Relaxed structures: RbScTe2

In RbScTe2, every Rb atom was replaced by Na, K or Cs. Each began in the structure of RbScTe2, and the atoms and the lattice relaxed within its symmetry.

RbScTe2 (P63/mmc), relaxed in BEEF-vdW (VASP):
{"group": "P6_3/mmc", "cell": {"a": 4.373, "c": 17.165}, "sites": [["Rb", "2c", "1/3", "2/3", 0.25], ["Sc", "2a", 0, 0, 0], ["Te", "4f", "1/3", "2/3", 0.5941]]}

RbScTe2 (P63/mmc), relaxed in HSEsol (our DFT code):
{"group": "P6_3/mmc", "cell": {"a": 4.265, "c": 16.713}, "sites": [["Rb", "2c", "1/3", "2/3", 0.25], ["Sc", "2a", 0, 0, 0], ["Te", "4f", "1/3", "2/3", 0.5953]]}

NaScTe2 (P63/mmc), relaxed in r2SCAN (our DFT code):
{"group": "P6_3/mmc", "cell": {"a": 4.22, "c": 15.282}, "sites": [["Na", "2c", "1/3", "2/3", 0.25], ["Sc", "2a", 0, 0, 0], ["Te", "4f", "1/3", "2/3", 0.6083]]}

NaScTe2 (P63/mmc), relaxed in BEEF-vdW (VASP):
{"group": "P6_3/mmc", "cell": {"a": 4.248, "c": 15.404}, "sites": [["Na", "2c", "1/3", "2/3", 0.25], ["Sc", "2a", 0, 0, 0], ["Te", "4f", "1/3", "2/3", 0.6086]]}

NaScTe2 (P63/mmc), relaxed in HSEsol (our DFT code):
{"group": "P6_3/mmc", "cell": {"a": 4.166, "c": 15.179}, "sites": [["Na", "2c", "1/3", "2/3", 0.25], ["Sc", "2a", 0, 0, 0], ["Te", "4f", "1/3", "2/3", 0.6081]]}

KScTe2 (P63/mmc), relaxed in LDA (our DFT code):
{"group": "P6_3/mmc", "cell": {"a": 4.175, "c": 15.89}, "sites": [["K", "2c", "1/3", "2/3", 0.25], ["Sc", "2a", 0, 0, 0], ["Te", "4f", "1/3", "2/3", 0.6008]]}

KScTe2 (P63/mmc), relaxed in BEEF-vdW (VASP):
{"group": "P6_3/mmc", "cell": {"a": 4.341, "c": 16.583}, "sites": [["K", "2c", "1/3", "2/3", 0.25], ["Sc", "2a", 0, 0, 0], ["Te", "4f", "1/3", "2/3", 0.5982]]}

KScTe2 (P63/mmc), relaxed in HSEsol (our DFT code):
{"group": "P6_3/mmc", "cell": {"a": 4.237, "c": 16.191}, "sites": [["K", "2c", "1/3", "2/3", 0.25], ["Sc", "2a", 0, 0, 0], ["Te", "4f", "1/3", "2/3", 0.5992]]}

CsScTe2 (P63/mmc), relaxed in BEEF-vdW (VASP):
{"group": "P6_3/mmc", "cell": {"a": 4.402, "c": 17.83}, "sites": [["Cs", "2c", "1/3", "2/3", 0.25], ["Sc", "2a", 0, 0, 0], ["Te", "4f", "1/3", "2/3", 0.5899]]}

CsScTe2 (P63/mmc), relaxed in r2SCAN+D3(BJ) (our DFT code):
{"group": "P6_3/mmc", "cell": {"a": 4.314, "c": 17.557}, "sites": [["Cs", "2c", "1/3", "2/3", 0.25], ["Sc", "2a", 0, 0, 0], ["Te", "4f", "1/3", "2/3", 0.5911]]}

CsScTe2 (P63/mmc), relaxed in HSEsol (our DFT code):
{"group": "P6_3/mmc", "cell": {"a": 4.287, "c": 17.376}, "sites": [["Cs", "2c", "1/3", "2/3", 0.25], ["Sc", "2a", 0, 0, 0], ["Te", "4f", "1/3", "2/3", 0.5911]]}

KScTe2 (P63/mmc), held on the lattice of RbScTe2, relaxed in r2SCAN (our DFT code):
{"group": "P6_3/mmc", "cell": {"a": 4.327, "c": 16.918}, "sites": [["K", "2c", "1/3", "2/3", 0.25], ["Sc", "2a", 0, 0, 0], ["Te", "4f", "1/3", "2/3", 0.5968]]}

KScTe2 (P63/mmc), held on the lattice of RbScTe2, relaxed in PBEsol (VASP):
{"group": "P6_3/mmc", "cell": {"a": 4.26, "c": 16.726}, "sites": [["K", "2c", "1/3", "2/3", 0.25], ["Sc", "2a", 0, 0, 0], ["Te", "4f", "1/3", "2/3", 0.5974]]}

KScTe2 (P63/mmc), held on the lattice of RbScTe2, relaxed in LDA (our DFT code):
{"group": "P6_3/mmc", "cell": {"a": 4.202, "c": 16.45}, "sites": [["K", "2c", "1/3", "2/3", 0.25], ["Sc", "2a", 0, 0, 0], ["Te", "4f", "1/3", "2/3", 0.5985]]}

KScTe2 (P63/mmc), held on the lattice of RbScTe2, relaxed in BEEF-vdW (VASP):
{"group": "P6_3/mmc", "cell": {"a": 4.373, "c": 17.165}, "sites": [["K", "2c", "1/3", "2/3", 0.25], ["Sc", "2a", 0, 0, 0], ["Te", "4f", "1/3", "2/3", 0.5961]]}

KScTe2 (P63/mmc), held on the lattice of RbScTe2, relaxed in HSEsol (our DFT code):
{"group": "P6_3/mmc", "cell": {"a": 4.265, "c": 16.713}, "sites": [["K", "2c", "1/3", "2/3", 0.25], ["Sc", "2a", 0, 0, 0], ["Te", "4f", "1/3", "2/3", 0.597]]}

KScTe2 (P63/mmc), held on the lattice of RbScTe2, relaxed in HSE06 (VASP):
{"group": "P6_3/mmc", "cell": {"a": 4.32, "c": 16.925}, "sites": [["K", "2c", "1/3", "2/3", 0.25], ["Sc", "2a", 0, 0, 0], ["Te", "4f", "1/3", "2/3", 0.5962]]}
